Relaxed structures: Zn2SSe

One point defect at a time was put into Zn2SSe: Se-on-S antisite (site 2 of 2); Se vacancy (site 1 of 2). The perfect cell has 32 atoms. Its lattice was held, and the atoms relaxed.

Zn2SSe (R3m), relaxed in r2SCAN (VASP):
{"group": "R3m", "cell": {"a": 3.907, "c": 38.32}, "sites": [["S", "3a", 0, 0, 0.6856], ["S", "3a", 0, 0, 0.939], ["Se", "3a", 0, 0, 0.1894], ["Se", "3a", 0, 0, 0.4361], ["Zn", "3a", 0, 0, 0.0001], ["Zn", "3a", 0, 0, 0.2534], ["Zn", "3a", 0, 0, 0.4999], ["Zn", "3a", 0, 0, 0.7464]]}

Zn2SSe (R3m), relaxed in PBEsol (VASP):
{"group": "R3m", "cell": {"a": 3.888, "c": 38.125}, "sites": [["S", "3a", 0, 0, 0.6855], ["S", "3a", 0, 0, 0.939], ["Se", "3a", 0, 0, 0.1895], ["Se", "3a", 0, 0, 0.4361], ["Zn", "3a", 0, 0, 0], ["Zn", "3a", 0, 0, 0.2536], ["Zn", "3a", 0, 0, 0.4999], ["Zn", "3a", 0, 0, 0.7463]]}

Zn2SSe (R3m), relaxed in optB88-vdW (CP2K):
{"group": "R3m", "cell": {"a": 3.964, "c": 38.803}, "sites": [["S", "3a", 0, 0, 0.061], ["S", "3a", 0, 0, 0.3145], ["Se", "3a", 0, 0, 0.5639], ["Se", "3a", 0, 0, 0.8106], ["Zn", "3a", 0, 0, 0.2536], ["Zn", "3a", 0, 0, 0.4999], ["Zn", "3a", 0, 0, 0.7466], ["Zn", "3a", 0, 0, 0.9999]]}

A neutral Se-on-S antisite (site 2 of 2) in Zn2SSe (R3m), 32-atom cell, relaxed in r2SCAN (VASP):
{"group": "R3m", "cell": {"a": 7.813, "c": 38.32}, "sites": [["S", "3a", 0, 0, 0.061], ["S", "9b", 0.1668, 0.3336, 0.6477], ["S", "9b", 0.1673, 0.3347, 0.3949], ["Se", "3a", 0, 0, 0.3141], ["Se", "3a", 0, 0, 0.5638], ["Se", "3a", 0, 0, 0.8106], ["Se", "9b", 0, 0.5, 0.8106], ["Se", "9b", 0.0026, 0.5013, 0.5634], ["Zn", "3a", 0, 0, 0.0001], ["Zn", "3a", 0, 0, 0.2509], ["Zn", "3a", 0, 0, 0.5], ["Zn", "3a", 0, 0, 0.7472], ["Zn", "9b", 0.0002, 0.5001, 0.7466], ["Zn", "9b", 0.0005, 0.5003, 0.4998], ["Zn", "9b", 0.0007, 0.5003, 0.2536], ["Zn", "9b", 0.1712, 0.3424, 0.3342]]}

A neutral Se-on-S antisite (site 2 of 2) in Zn2SSe (R3m), 32-atom cell, relaxed in PBEsol (VASP):
{"group": "R3m", "cell": {"a": 7.775, "c": 38.125}, "sites": [["S", "3a", 0, 0, 0.0612], ["S", "9b", 0.167, 0.3339, 0.6478], ["S", "9b", 0.1674, 0.3347, 0.3949], ["Se", "3a", 0, 0, 0.3141], ["Se", "3a", 0, 0, 0.5638], ["Se", "3a", 0, 0, 0.8106], ["Se", "9b", 0.0028, 0.5014, 0.5634], ["Se", "9b", 0.1667, 0.3334, 0.1438], ["Zn", "3a", 0, 0, 0.0002], ["Zn", "3a", 0, 0, 0.2509], ["Zn", "3a", 0, 0, 0.5001], ["Zn", "3a", 0, 0, 0.7471], ["Zn", "9b", 0.0004, 0.5002, 0.4999], ["Zn", "9b", 0.0007, 0.5003, 0.2537], ["Zn", "9b", 0.1667, 0.3333, 0.0798], ["Zn", "9b", 0.1714, 0.3428, 0.3341]]}

A neutral Se-on-S antisite (site 2 of 2) in Zn2SSe (R3m), 32-atom cell, relaxed in optB88-vdW (CP2K):
{"group": "R3m", "cell": {"a": 7.928, "c": 38.803}, "sites": [["S", "3a", 0, 0, 0.939], ["S", "9b", 0.0006, 0.5003, 0.6857], ["S", "9b", 0.0017, 0.5009, 0.9385], ["Se", "3a", 0, 0, 0.1892], ["Se", "3a", 0, 0, 0.4362], ["Se", "3a", 0, 0, 0.6854], ["Se", "9b", 0.1668, 0.3336, 0.5228], ["Se", "9b", 0.1677, 0.3353, 0.7698], ["Zn", "3a", 0, 0, 0], ["Zn", "3a", 0, 0, 0.2528], ["Zn", "3a", 0, 0, 0.5002], ["Zn", "3a", 0, 0, 0.7484], ["Zn", "9b", 0.0001, 0.5001, 0.2535], ["Zn", "9b", 0.0108, 0.5054, 0.9995], ["Zn", "9b", 0.1669, 0.3338, 0.8334], ["Zn", "9b", 0.167, 0.334, 0.0799]]}

A neutral Se vacancy (site 1 of 2) in Zn2SSe (R3m), 32-atom cell, relaxed in r2SCAN (VASP):
31
Lattice="-3.9066 -6.7665 0 -3.9066 6.7665 0 0 -4.511 -12.7733" pbc="T T T"
Zn -1.996 -7.88 -12.766
Zn -3.925 -4.489 -12.765
Zn -0.034 -4.497 -12.756
Zn -1.995 -1.12 -12.761
S -3.946 -6.747 -12.057
S -5.889 -3.37 -12.046
S -1.974 -3.373 -12.021
S -3.944 0.012 -12.042
Zn -3.897 -6.769 -9.713
Zn -5.922 -3.384 -9.701
Zn -3.938 0.047 -9.695
Zn -1.913 -3.408 -9.649
Se -3.918 -2.254 -8.875
Se -5.869 -5.634 -8.828
Se -3.898 -8.988 -8.749
Se -1.976 -5.665 -8.742
Zn -3.502 -2.49 -6.539
Zn -2.126 1.24 -6.365
Zn -7.35 -1.811 -6.223
Zn -6.056 0.444 -6.236
Se -4.08 2.381 -5.613
Se -3.93 -4.588 -5.526
Se -1.911 -1.056 -5.528
Zn -3.967 2.305 -3.216
Zn -3.93 -4.454 -3.095
Zn -2.018 -1.139 -3.098
Zn -5.918 -1.087 -2.805
S -5.912 -3.358 -2.366
S -3.951 0.045 -2.372
S -3.974 -6.73 -2.349
S -1.99 -3.362 -2.336

A neutral Se vacancy (site 1 of 2) in Zn2SSe (R3m), 32-atom cell, relaxed in PBEsol (VASP):
31
Lattice="-3.8876 -6.7335 0 -3.8876 6.7335 0 0 -4.489 -12.7082" pbc="T T T"
Zn -1.978 -7.836 -12.706
Zn -3.916 -4.465 -12.705
Zn -0.032 -4.471 -12.701
Zn -1.979 -1.11 -12.705
S -3.923 -6.714 -11.995
S -1.965 -3.355 -11.957
S -5.863 -3.348 -11.984
S -3.92 0.017 -11.983
Zn -3.871 -6.745 -9.663
Zn -5.892 -3.371 -9.65
Zn -1.9 -3.395 -9.59
Zn -3.917 0.051 -9.649
Se -5.834 -5.612 -8.779
Se -3.899 -2.241 -8.831
Se -3.872 -8.948 -8.677
Se -1.964 -5.644 -8.675
Zn -3.508 -2.466 -6.494
Zn -2.116 1.222 -6.329
Zn -7.3 -1.805 -6.173
Zn -5.986 0.47 -6.173
Se -4.079 2.354 -5.59
Se -3.908 -4.577 -5.5
Se -1.882 -1.061 -5.5
Zn -3.951 2.281 -3.193
Zn -3.92 -4.424 -3.078
Zn -2.017 -1.129 -3.079
Zn -5.907 -1.079 -2.866
S -5.894 -3.338 -2.365
S -3.944 0.04 -2.365
S -3.965 -6.69 -2.345
S -1.982 -3.346 -2.328

A neutral Se vacancy (site 1 of 2) in Zn2SSe (R3m), 32-atom cell, relaxed in optB88-vdW (CP2K):
31
Lattice="-3.9638 -6.8655 0 -3.9638 6.8655 0 0 -4.577 -12.9343" pbc="T T T"
Zn -2.016 -7.983 -12.931
Zn -0.03 -4.553 -12.932
Zn -2.002 -1.112 -12.92
S -3.99 -6.828 -12.201
S -5.98 -3.405 -12.199
S -2.005 -3.412 -12.19
S -3.992 0.026 -12.2
Zn -3.939 -6.846 -9.815
Zn -1.959 -3.46 -9.784
Zn -6.026 -3.425 -9.814
Zn -4.004 0.07 -9.821
Se -3.985 -2.276 -8.995
Se -3.976 -9.114 -8.859
Se -5.954 -5.709 -8.938
Se -1.996 -5.741 -8.809
Zn -3.562 -2.532 -6.619
Zn -2.123 1.279 -6.44
Zn -7.508 -1.985 -6.281
Zn -6.194 0.254 -6.29
Se -4.118 2.43 -5.675
Se -3.929 -4.688 -5.598
Se -1.944 -1.064 -5.595
Zn -4.004 2.362 -3.237
Zn -3.979 -4.499 -3.136
Zn -2.063 -1.14 -3.124
Zn -6.015 -1.088 -2.917
S -4.035 -6.815 -2.392
S -5.983 -3.383 -2.396
S -2.01 -3.396 -2.364
S -4.022 0.062 -2.412
Zn -3.998 0.035 -0.003
